Relaxed structures: Tl2ZrF6

Films of Tl2ZrF6 with (10-10) faces were cut to different thicknesses. Each has the bulk's composition, and bare surfaces. Indices refer to the conventional cell of the ordered crystal (P-3m1). The in-plane lattice was held at the bulk's, and all atoms relaxed.

Tl2ZrF6 (P-3m1), relaxed in HSE06 (VASP):
{"group": "P-3m1", "cell": {"a": 6.232, "c": 4.922}, "sites": [["F", "6i", 0.1549, 0.3098, 0.7712], ["Tl", "2d", "1/3", "2/3", 0.353], ["Zr", "1a", 0, 0, 0]]}

Tl2ZrF6 (P-3m1), relaxed in PBEsol (VASP):
{"group": "P-3m1", "cell": {"a": 6.076, "c": 4.811}, "sites": [["F", "6i", 0.1591, 0.3181, 0.7665], ["Tl", "2d", "1/3", "2/3", 0.3387], ["Zr", "1a", 0, 0, 0]]}

Tl2ZrF6 (P-3m1), relaxed in AM05 (SIESTA):
{"group": "P-3m1", "cell": {"a": 6.175, "c": 4.878}, "sites": [["F", "6i", 0.1573, 0.3146, 0.7704], ["Tl", "2d", "1/3", "2/3", 0.3291], ["Zr", "1a", 0, 0, 0]]}

The (10-10) surface of Tl2ZrF6 (P-3m1), 5.3 Å film, relaxed in HSE06 (VASP):
9
Lattice="6.2352 0 0 0 4.9222 0 0 0 16.5083" pbc="T T F"
F 3.118 0.991 6.528
Tl 0 1.732 6.597
F 1.591 3.755 7.573
F 4.644 3.755 7.573
Zr 3.118 0 8.254
F 1.591 1.167 8.935
F 4.644 1.167 8.935
Tl 0 3.19 9.912
F 3.118 3.931 9.981

The (10-10) surface of Tl2ZrF6 (P-3m1), 5.3 Å film, relaxed in PBEsol (VASP):
9
Lattice="6.0761 0 0 0 4.8109 0 0 0 16.5083" pbc="T T F"
F 3.038 1.034 6.553
Tl 0 1.591 6.658
F 1.51 3.666 7.542
F 4.566 3.666 7.542
Zr 3.038 0 8.254
F 1.51 1.145 8.967
F 4.566 1.145 8.967
Tl 0 3.22 9.85
F 3.038 3.777 9.955

The (10-10) surface of Tl2ZrF6 (P-3m1), 5.3 Å film, relaxed in r2SCAN (VASP):
9
Lattice="6.1108 0 0 0 4.7861 0 0 0 16.5083" pbc="T T F"
F 3.055 1.052 6.559
Tl 0 1.585 6.625
F 1.518 3.645 7.539
F 4.593 3.645 7.539
Zr 3.055 0 8.254
F 1.518 1.141 8.969
F 4.593 1.141 8.969
Tl 0 3.201 9.884
F 3.055 3.734 9.949

The (10-10) surface of Tl2ZrF6 (P-3m1), 5.3 Å film, relaxed in AM05 (SIESTA):
9
Lattice="6.1744 0 0 0 4.8783 0 0 0 16.5083" pbc="T T F"
F 3.087 1.017 6.54
Tl 0 1.549 6.658
F 1.547 3.733 7.548
F 4.627 3.733 7.548
Zr 3.087 0 8.254
F 1.547 1.145 8.961
F 4.627 1.145 8.961
Tl 0 3.329 9.851
F 3.087 3.861 9.968

The (10-10) surface of Tl2ZrF6 (P-3m1), 10.5 Å film, relaxed in HSE06 (VASP):
18
Lattice="6.2352 0 0 0 4.9222 0 0 0 21.7706" pbc="T T F"
F 3.118 0.962 6.489
Tl 0 1.667 6.678
F 1.582 3.662 7.418
F 4.653 3.662 7.418
Zr 3.118 4.758 8.108
F 1.696 1.001 8.984
F 4.539 1.001 8.984
F 3.118 3.733 9.877
Tl 0 3.437 10.209
Tl 3.118 1.485 11.561
F 0 1.189 11.893
F 1.422 3.921 12.786
F 4.813 3.921 12.786
Zr 0 0.164 13.662
F 1.536 1.26 14.353
F 4.699 1.26 14.353
Tl 3.118 3.255 15.093
F 0 3.96 15.282

The (10-10) surface of Tl2ZrF6 (P-3m1), 10.5 Å film, relaxed in PBEsol (VASP):
18
Lattice="6.0761 0 0 0 4.8109 0 0 0 21.7706" pbc="T T F"
F 3.038 1.096 6.561
Tl 0 1.637 6.768
F 1.501 3.686 7.468
F 4.575 3.686 7.468
Zr 3.038 4.766 8.174
F 1.611 1.132 9.04
F 4.465 1.132 9.04
F 3.038 3.74 9.939
Tl 0 3.292 10.163
Tl 3.038 1.519 11.608
F 0 1.071 11.832
F 1.427 3.679 12.731
F 4.649 3.679 12.731
Zr 0 0.045 13.597
F 1.537 1.125 14.303
F 4.539 1.125 14.303
Tl 3.038 3.174 15.002
F 0 3.715 15.209

The (10-10) surface of Tl2ZrF6 (P-3m1), 10.5 Å film, relaxed in r2SCAN (VASP):
18
Lattice="6.1108 0 0 0 4.7861 0 0 0 21.7706" pbc="T T F"
F 3.055 1.089 6.549
Tl 0 1.605 6.706
F 1.514 3.642 7.45
F 4.597 3.642 7.45
Zr 3.055 4.726 8.161
F 1.616 1.113 9.02
F 4.495 1.113 9.02
F 3.055 3.698 9.928
Tl 0 3.279 10.135
Tl 3.055 1.507 11.636
F 0 1.088 11.843
F 1.439 3.674 12.751
F 4.671 3.674 12.751
Zr 0 0.06 13.609
F 1.542 1.144 14.32
F 4.569 1.144 14.32
Tl 3.055 3.181 15.065
F 0 3.697 15.222

The (10-10) surface of Tl2ZrF6 (P-3m1), 10.5 Å film, relaxed in AM05 (SIESTA):
18
Lattice="6.1744 0 0 0 4.8783 0 0 0 21.7706" pbc="T T F"
F 3.087 0.931 6.52
Tl 0 1.472 6.761
F 1.54 3.582 7.422
F 4.634 3.582 7.422
Zr 3.087 4.653 8.121
F 1.656 0.942 9.011
F 4.519 0.942 9.011
F 3.087 3.657 9.913
Tl 0 3.521 10.221
Tl 3.087 1.357 11.55
F 0 1.221 11.858
F 1.432 3.936 12.76
F 4.743 3.936 12.76
Zr 0 0.226 13.65
F 1.547 1.297 14.349
F 4.628 1.297 14.349
Tl 3.087 3.407 15.009
F 0 3.948 15.251

The (10-10) surface of Tl2ZrF6 (P-3m1), 15.8 Å film, relaxed in HSE06 (VASP):
27
Lattice="6.2352 0 0 0 4.9222 0 0 0 27.033" pbc="T T F"
F 3.118 1.047 6.388
Tl 0 1.78 6.538
F 1.586 3.775 7.352
F 4.649 3.775 7.352
Zr 3.118 4.892 8.045
F 1.677 1.142 8.87
F 4.558 1.142 8.87
F 3.118 3.851 9.795
Tl 0 3.336 9.979
Tl 3.118 1.757 11.647
F 0 1.099 11.824
F 1.44 3.787 12.681
F 4.795 3.787 12.681
Zr 0 0 13.517
F 1.44 1.135 14.352
F 4.795 1.135 14.352
F 0 3.823 15.209
Tl 3.118 3.165 15.386
Tl 0 1.587 17.054
F 3.118 1.071 17.238
F 1.677 3.78 18.163
F 4.558 3.78 18.163
Zr 3.118 0.031 18.988
F 1.586 1.147 19.681
F 4.649 1.147 19.681
Tl 0 3.142 20.495
F 3.118 3.875 20.645

The (10-10) surface of Tl2ZrF6 (P-3m1), 15.8 Å film, relaxed in PBEsol (VASP):
27
Lattice="6.0761 0 0 0 4.8109 0 0 0 27.033" pbc="T T F"
F 3.038 1.097 6.544
Tl 0 1.645 6.733
F 1.504 3.696 7.46
F 4.572 3.696 7.46
Zr 3.038 4.787 8.172
F 1.598 1.145 9.018
F 4.478 1.145 9.018
F 3.038 3.738 9.916
Tl 0 3.279 10.063
Tl 3.038 1.65 11.692
F 0 1.104 11.826
F 1.443 3.681 12.679
F 4.633 3.681 12.679
Zr 0 0 13.517
F 1.443 1.13 14.354
F 4.633 1.13 14.354
F 0 3.706 15.207
Tl 3.038 3.161 15.341
Tl 0 1.531 16.97
F 3.038 1.073 17.117
F 1.598 3.666 18.015
F 4.478 3.666 18.015
Zr 3.038 0.024 18.861
F 1.504 1.115 19.573
F 4.572 1.115 19.573
Tl 0 3.166 20.3
F 3.038 3.714 20.489

The (10-10) surface of Tl2ZrF6 (P-3m1), 15.8 Å film, relaxed in r2SCAN (VASP):
27
Lattice="6.1108 0 0 0 4.7861 0 0 0 27.033" pbc="T T F"
F 3.055 1.105 6.51
Tl 0 1.624 6.643
F 1.516 3.664 7.413
F 4.595 3.664 7.413
Zr 3.055 4.754 8.132
F 1.605 1.133 8.975
F 4.506 1.133 8.975
F 3.055 3.704 9.88
Tl 0 3.263 10.024
Tl 3.055 1.607 11.69
F 0 1.106 11.822
F 1.45 3.657 12.678
F 4.661 3.657 12.678
Zr 0 0 13.517
F 1.45 1.129 14.355
F 4.661 1.129 14.355
F 0 3.68 15.211
Tl 3.055 3.179 15.344
Tl 0 1.523 17.009
F 3.055 1.082 17.153
F 1.605 3.653 18.058
F 4.506 3.653 18.058
Zr 3.055 0.032 18.901
F 1.516 1.122 19.62
F 4.595 1.122 19.62
Tl 0 3.162 20.39
F 3.055 3.681 20.523

The (10-10) surface of Tl2ZrF6 (P-3m1), 15.8 Å film, relaxed in AM05 (SIESTA):
27
Lattice="6.1744 0 0 0 4.8783 0 0 0 27.033" pbc="T T F"
F 3.087 1.066 6.465
Tl 0 1.623 6.676
F 1.539 3.746 7.402
F 4.635 3.746 7.402
Zr 3.087 4.833 8.103
F 1.641 1.123 8.952
F 4.534 1.123 8.952
F 3.087 3.801 9.863
Tl 0 3.459 10.024
Tl 3.087 1.625 11.662
F 0 1.089 11.81
F 1.448 3.748 12.678
F 4.726 3.748 12.678
Zr 0 0 13.517
F 1.448 1.13 14.355
F 4.726 1.13 14.355
F 0 3.789 15.223
Tl 3.087 3.253 15.371
Tl 0 1.419 17.009
F 3.087 1.077 17.17
F 1.641 3.756 18.081
F 4.534 3.756 18.081
Zr 3.087 0.045 18.93
F 1.539 1.133 19.631
F 4.635 1.133 19.631
Tl 0 3.255 20.357
F 3.087 3.813 20.568

The (10-10) surface of Tl2ZrF6 (P-3m1), 21.0 Å film, relaxed in HSE06 (VASP):
36
Lattice="6.2352 0 0 0 4.9222 0 0 0 32.2954" pbc="T T F"
F 3.118 1.025 6.287
Tl 0 1.754 6.447
F 1.585 3.749 7.247
F 4.65 3.749 7.247
Zr 3.118 4.863 7.937
F 1.68 1.111 8.772
F 4.555 1.111 8.772
F 3.118 3.822 9.691
Tl 0 3.349 9.903
Tl 3.118 1.714 11.511
F 0 1.087 11.728
F 1.435 3.782 12.582
F 4.8 3.782 12.582
Zr 0 0 13.433
F 1.457 1.123 14.246
F 4.778 1.123 14.246
F 0 3.791 15.098
Tl 3.118 3.124 15.183
Tl 0 1.798 17.113
F 3.118 1.131 17.198
F 1.66 3.799 18.05
F 4.575 3.799 18.05
Zr 3.118 0 18.862
F 1.683 1.14 19.713
F 4.553 1.14 19.713
F 3.118 3.835 20.567
Tl 0 3.208 20.785
Tl 3.118 1.573 22.392
F 0 1.101 22.605
F 1.437 3.811 23.524
F 4.798 3.811 23.524
Zr 0 0.06 24.358
F 1.533 1.173 25.048
F 4.702 1.173 25.048
Tl 3.118 3.168 25.849
F 0 3.898 26.008

The (10-10) surface of Tl2ZrF6 (P-3m1), 21.0 Å film, relaxed in PBEsol (VASP):
36
Lattice="6.0761 0 0 0 4.8109 0 0 0 32.2954" pbc="T T F"
F 3.038 1.092 6.512
Tl 0 1.636 6.702
F 1.504 3.688 7.422
F 4.572 3.688 7.422
Zr 3.038 4.775 8.136
F 1.6 1.134 8.987
F 4.476 1.134 8.987
F 3.038 3.727 9.882
Tl 0 3.274 10.049
Tl 3.038 1.618 11.641
F 0 1.084 11.8
F 1.439 3.666 12.655
F 4.637 3.666 12.655
Zr 0 4.804 13.504
F 1.458 1.11 14.324
F 4.618 1.11 14.324
Tl 3.038 3.145 15.223
F 0 3.67 15.169
F 3.038 1.14 17.127
Tl 0 1.666 17.073
F 1.58 3.701 17.971
F 4.496 3.701 17.971
Zr 3.038 0.007 18.792
F 1.599 1.145 19.64
F 4.477 1.145 19.64
F 3.038 3.727 20.495
Tl 0 3.193 20.654
Tl 3.038 1.537 22.246
F 0 1.084 22.414
F 1.438 3.677 23.308
F 4.638 3.677 23.308
Zr 0 0.036 24.16
F 1.534 1.123 24.874
F 4.542 1.123 24.874
Tl 3.038 3.175 25.594
F 0 3.719 25.784

The (10-10) surface of Tl2ZrF6 (P-3m1), 21.0 Å film, relaxed in r2SCAN (VASP):
36
Lattice="6.1108 0 0 0 4.7861 0 0 0 32.2954" pbc="T T F"
F 3.055 1.101 6.495
Tl 0 1.612 6.636
F 1.516 3.656 7.393
F 4.595 3.656 7.393
Zr 3.055 4.744 8.113
F 1.607 1.124 8.96
F 4.504 1.124 8.96
F 3.055 3.697 9.863
Tl 0 3.268 10.016
Tl 3.055 1.594 11.652
F 0 1.106 11.795
F 1.447 3.661 12.65
F 4.664 3.661 12.65
Zr 0 0.008 13.498
F 1.46 1.129 14.324
F 4.65 1.129 14.324
Tl 3.055 3.177 15.241
F 0 3.667 15.173
F 3.055 1.119 17.122
Tl 0 1.609 17.055
F 1.595 3.657 17.972
F 4.516 3.657 17.972
Zr 3.055 4.778 18.798
F 1.608 1.125 19.646
F 4.502 1.125 19.646
F 3.055 3.68 20.5
Tl 0 3.192 20.643
Tl 3.055 1.518 22.28
F 0 1.09 22.432
F 1.449 3.662 23.335
F 4.662 3.662 23.335
Zr 0 0.042 24.182
F 1.539 1.13 24.903
F 4.571 1.13 24.903
Tl 3.055 3.174 25.66
F 0 3.685 25.801

The (10-10) surface of Tl2ZrF6 (P-3m1), 21.0 Å film, relaxed in AM05 (SIESTA):
36
Lattice="6.1744 0 0 0 4.8783 0 0 0 32.2954" pbc="T T F"
F 3.087 1.047 6.412
Tl 0 1.6 6.629
F 1.539 3.721 7.337
F 4.636 3.721 7.337
Zr 3.087 4.802 8.04
F 1.645 1.088 8.903
F 4.53 1.088 8.903
F 3.087 3.771 9.803
Tl 0 3.482 9.999
Tl 3.087 1.575 11.565
F 0 1.078 11.755
F 1.446 3.753 12.624
F 4.729 3.753 12.624
Zr 0 0.009 13.48
F 1.464 1.123 14.297
F 4.71 1.123 14.297
F 0 3.754 15.148
Tl 3.087 3.254 15.194
F 3.087 1.124 17.148
Tl 0 1.624 17.102
F 1.623 3.755 17.998
F 4.551 3.755 17.998
Zr 3.087 4.87 18.816
F 1.641 1.125 19.671
F 4.533 1.125 19.671
F 3.087 3.8 20.54
Tl 0 3.303 20.73
Tl 3.087 1.396 22.296
F 0 1.107 22.492
F 1.443 3.79 23.393
F 4.732 3.79 23.393
Zr 0 0.076 24.255
F 1.549 1.157 24.959
F 4.626 1.157 24.959
Tl 3.087 3.278 25.666
F 0 3.831 25.884
